Relaxed structures: Au2Cu3InSn6

One point defect at a time was put into Au2Cu3InSn6: Cu vacancy (next to 1 Au, 1 Cu and 6 Sn); Sn vacancy (next to 2 Au, 3 Cu, 1 In and 3 Sn); Sn vacancy (next to 4 Au and 2 Cu). The perfect cell has 36 atoms. Its lattice was held, and the atoms relaxed.

Au2Cu3InSn6 (Cm), relaxed in r2SCAN:
{"group": "Cm", "cell": {"a": 12.997, "b": 4.32, "c": 9.297, "beta": 90.37}, "sites": [["Au", "2a", 0.0011, 0.5, 0.5131], ["Au", "2a", 0.3254, 0, 0.3265], ["Cu", "2a", 0.0038, 0, 0.0021], ["Cu", "2a", 0.1615, 0, 0.1579], ["Cu", "2a", 0.171, 0.5, 0.6662], ["In", "2a", 0.3336, 0.5, 0.8347], ["Sn", "2a", 0.0486, 0, 0.7071], ["Sn", "2a", 0.1249, 0.5, 0.9829], ["Sn", "2a", 0.1847, 0.5, 0.3492], ["Sn", "2a", 0.2926, 0, 0.6167], ["Sn", "2a", 0.3762, 0, 0.0441], ["Sn", "2a", 0.4765, 0.5, 0.2995]]}

Au2Cu3InSn6 (Cm), relaxed in PBEsol:
{"group": "Cm", "cell": {"a": 12.887, "b": 4.288, "c": 9.266, "beta": 90.69}, "sites": [["Au", "2a", 0.0008, 0.5, 0.5133], ["Au", "2a", 0.3261, 0, 0.3274], ["Cu", "2a", 0.0032, 0, 0.0027], ["Cu", "2a", 0.1631, 0, 0.1561], ["Cu", "2a", 0.1707, 0.5, 0.6667], ["In", "2a", 0.334, 0.5, 0.834], ["Sn", "2a", 0.0476, 0, 0.7074], ["Sn", "2a", 0.126, 0.5, 0.982], ["Sn", "2a", 0.1846, 0.5, 0.35], ["Sn", "2a", 0.2931, 0, 0.6169], ["Sn", "2a", 0.3731, 0, 0.0445], ["Sn", "2a", 0.4777, 0.5, 0.2991]]}

A neutral Cu vacancy (next to 1 Au, 1 Cu and 6 Sn) in Au2Cu3InSn6 (Cm), 36-atom cell, relaxed in r2SCAN:
35
Lattice="6.4967 6.4804 0.1605 -6.4967 6.4804 -0.1605 -0.1691 0 9.2956" pbc="T T T"
Cu 6.434 6.48 0.202
Sn 1.498 6.48 0.442
Sn 1.602 2.154 0.455
Sn 1.602 10.807 0.455
Cu -2.097 4.313 1.447
Cu -2.097 8.648 1.447
Sn -6.307 6.48 2.59
Sn 0.287 4.326 2.806
Sn 0.287 8.635 2.806
Au -4.269 4.35 2.936
Au -4.269 8.611 2.936
Au 2.239 6.48 3.035
Sn -2.438 6.48 3.185
Sn 4.025 4.371 3.288
Sn 4.025 8.59 3.288
Au -0.1 2.158 4.755
Au -0.112 6.48 4.798
Au -0.1 10.803 4.755
Sn -3.911 4.311 5.641
Sn -3.911 8.65 5.641
Sn 2.552 6.48 5.768
Cu 4.132 4.325 6.197
Cu -2.323 6.48 6.174
Cu 4.132 8.636 6.197
Sn -0.745 4.277 6.577
Sn -0.745 8.684 6.577
Sn 5.71 6.48 6.722
In -4.501 6.48 7.632
In 2.106 4.346 7.87
In 2.106 8.615 7.87
Sn -1.802 6.48 9.124
Sn -1.767 2.124 9.2
Sn -1.767 10.837 9.2
Cu -0.231 4.302 9.278
Cu -0.231 8.659 9.278

A neutral Cu vacancy (next to 1 Au, 1 Cu and 6 Sn) in Au2Cu3InSn6 (Cm), 36-atom cell, relaxed in PBEsol:
35
Lattice="6.4411 6.4325 0.1771 -6.4411 6.4325 -0.1771 -0.1432 0 9.2649" pbc="T T T"
Cu 6.397 6.433 0.22
Sn 1.631 2.139 0.46
Sn 1.518 6.433 0.456
Sn 1.631 10.727 0.46
Cu -2.104 4.278 1.41
Cu -2.104 8.587 1.41
Sn -6.268 6.433 2.558
Sn 0.269 4.29 2.788
Sn 0.269 8.575 2.788
Au -4.235 4.318 2.924
Au -4.235 8.547 2.924
Au 2.222 6.433 3.039
Sn -2.41 6.433 3.174
Sn 3.999 4.335 3.304
Sn 3.999 8.531 3.304
Au -0.082 2.14 4.741
Au -0.082 10.725 4.741
Au -0.093 6.433 4.775
Sn -3.867 4.279 5.615
Sn -3.867 8.586 5.615
Sn 2.541 6.433 5.755
Cu -2.281 6.433 6.148
Cu 4.12 4.292 6.203
Cu 4.12 8.573 6.203
Sn -0.703 4.249 6.555
Sn -0.703 8.616 6.555
Sn 5.691 6.433 6.718
In -4.444 6.433 7.589
In 2.099 4.317 7.842
In 2.099 8.548 7.842
Sn -1.772 6.433 9.072
Sn -1.744 2.091 9.162
Sn -1.744 10.775 9.162
Cu -0.199 4.265 9.254
Cu -0.199 8.6 9.254

A neutral Sn vacancy (next to 2 Au, 3 Cu, 1 In and 3 Sn) in Au2Cu3InSn6 (Cm), 36-atom cell, relaxed in r2SCAN:
35
Lattice="6.4967 6.4804 0.1605 -6.4967 6.4804 -0.1605 -0.1691 0 9.2956" pbc="T T T"
Cu -6.47 6.48 -0.078
Cu 0.013 4.349 0.022
Cu 0.013 8.612 0.022
Sn -4.576 4.685 0.173
Sn -4.576 8.276 0.173
Sn 1.61 6.48 0.462
Cu -2.025 4.379 1.456
Cu -2.025 8.582 1.456
Cu 4.465 6.48 1.683
Sn -6.153 6.48 2.702
Sn 0.371 4.283 2.768
Sn 0.371 8.678 2.768
Au -4.231 4.305 2.932
Au -4.231 8.656 2.932
Au 2.276 6.48 3.107
Sn -2.385 6.48 3.295
Sn 4.079 4.298 3.407
Sn 4.079 8.663 3.407
Au -0.048 2.118 4.846
Au -0.003 6.48 4.816
Au -0.048 10.843 4.846
Sn -3.931 4.517 5.754
Sn -3.931 8.444 5.754
Sn 2.639 6.48 5.862
Cu 4.142 4.26 6.216
Cu -2.28 6.48 6.239
Cu 4.142 8.701 6.216
Sn -0.671 4.323 6.592
Sn -0.671 8.638 6.592
In 5.876 6.48 6.85
In 2.165 4.212 7.941
In 2.165 8.749 7.941
Sn -1.901 6.48 8.973
Sn -1.647 2.152 9.191
Sn -1.647 10.809 9.191

A neutral Sn vacancy (next to 2 Au, 3 Cu, 1 In and 3 Sn) in Au2Cu3InSn6 (Cm), 36-atom cell, relaxed in PBEsol:
35
Lattice="6.4411 6.4325 0.1771 -6.4411 6.4325 -0.1771 -0.1432 0 9.2649" pbc="T T T"
Cu -6.433 6.433 -0.104
Cu 0.027 4.337 0.039
Cu 0.027 8.528 0.039
Sn -4.509 4.679 0.152
Sn -4.509 8.186 0.152
Sn 1.698 6.433 0.472
Cu -2.009 4.334 1.444
Cu -2.009 8.531 1.444
Cu 4.374 6.433 1.637
Sn -6.139 6.433 2.652
Sn 0.37 4.253 2.766
Sn 0.37 8.612 2.766
Au -4.198 4.289 2.912
Au -4.198 8.576 2.912
Au 2.261 6.433 3.14
Sn -2.347 6.433 3.263
Sn 4.045 4.261 3.414
Sn 4.045 8.605 3.414
Au -0.04 2.108 4.807
Au 0.008 6.433 4.8
Au -0.04 10.757 4.807
Sn -3.899 4.51 5.733
Sn -3.899 8.355 5.733
Sn 2.635 6.433 5.88
Cu 4.139 4.229 6.239
Cu -2.226 6.433 6.236
Cu 4.139 8.636 6.239
Sn -0.633 4.284 6.57
Sn -0.633 8.581 6.57
In 5.889 6.433 6.843
In 2.142 4.156 7.907
In 2.142 8.709 7.907
Sn -1.867 6.433 8.945
Sn -1.627 2.15 9.128
Sn -1.627 10.715 9.128

A neutral Sn vacancy (next to 4 Au and 2 Cu) in Au2Cu3InSn6 (Cm), 36-atom cell, relaxed in r2SCAN:
35
Lattice="6.4967 6.4804 0.1605 -6.4967 6.4804 -0.1605 -0.1691 0 9.2956" pbc="T T T"
Cu -0.04 4.347 0.047
Cu -0.04 8.614 0.047
Sn 1.455 2.073 0.516
Sn 1.612 6.48 0.474
Sn 1.455 10.888 0.516
Cu -2.103 4.386 1.446
Cu -2.103 8.575 1.446
Cu 4.314 6.48 1.474
Sn 0.273 4.357 2.816
Sn 0.273 8.604 2.816
Au 2.256 2.31 3.073
Au 2.256 10.651 3.073
Sn -2.57 6.48 3.246
Au 2.294 6.48 3.168
Sn 4.179 4.374 3.269
Sn 4.179 8.587 3.269
Au -0.067 2.203 4.747
Au -0.067 10.758 4.747
Au -0.125 6.48 4.756
Sn -3.911 4.329 5.596
Sn -3.911 8.632 5.596
Sn 2.531 6.48 5.921
Cu -2.366 6.48 6.143
Cu 4.159 4.297 6.273
Cu 4.159 8.664 6.273
Sn 5.759 6.48 6.537
Sn -0.749 4.359 6.584
Sn -0.749 8.602 6.584
In -4.496 6.48 7.652
In 2.065 4.21 7.901
In 2.065 8.751 7.901
Sn -1.782 6.48 9.042
Sn -1.79 2.19 9.168
Cu 6.161 6.48 9.234
Sn -1.79 10.771 9.168

A neutral Sn vacancy (next to 4 Au and 2 Cu) in Au2Cu3InSn6 (Cm), 36-atom cell, relaxed in PBEsol:
35
Lattice="6.4411 6.4325 0.1771 -6.4411 6.4325 -0.1771 -0.1432 0 9.2649" pbc="T T T"
Cu -0.039 4.308 0.05
Cu -0.039 8.557 0.05
Sn 1.495 2.053 0.534
Sn 1.626 6.433 0.473
Sn 1.495 10.812 0.534
Cu -2.124 4.332 1.396
Cu -2.124 8.533 1.396
Cu 4.272 6.433 1.473
Sn 0.25 4.322 2.793
Sn 0.25 8.543 2.793
Au 2.238 2.3 3.094
Au 2.238 10.565 3.094
Sn -2.545 6.433 3.21
Au 2.264 6.433 3.157
Sn 4.155 4.351 3.287
Sn 4.155 8.514 3.287
Au -0.044 2.192 4.743
Au -0.119 6.433 4.723
Au -0.044 10.673 4.743
Sn -3.854 4.292 5.582
Sn -3.854 8.573 5.582
Sn 2.506 6.433 5.897
Cu -2.311 6.433 6.131
Cu 4.147 4.277 6.275
Cu 4.147 8.588 6.275
Sn -0.703 4.32 6.558
Sn 5.741 6.433 6.555
Sn -0.703 8.545 6.558
In -4.441 6.433 7.602
In 2.055 4.18 7.871
In 2.055 8.685 7.871
Sn -1.764 6.433 9.019
Sn -1.761 2.167 9.092
Sn -1.761 10.698 9.092
Cu 6.157 6.433 9.266
